Relaxed structures: RuCoAl2

Films of RuCoAl2 with (110) faces were cut to different thicknesses. Each has the bulk's composition, and bare surfaces. The in-plane lattice was held at the bulk's, and all atoms relaxed.

The (110) surface of RuCoAl2 (P4/mmm), 6.2 Å film, relaxed in PBEsol (VASP):
12
Lattice="5.7927 0 0 0 4.1207 0 0 0 17.1192" pbc="T T F"
Ru 0 0 6.499
Al 1.495 2.06 6.482
Al 4.297 2.06 6.482
Co 2.896 0 6.626
Al 1.473 0 8.56
Al 4.319 0 8.56
Ru 0 2.06 8.56
Co 2.896 2.06 8.56
Co 2.896 0 10.493
Ru 0 0 10.62
Al 1.495 2.06 10.637
Al 4.297 2.06 10.637
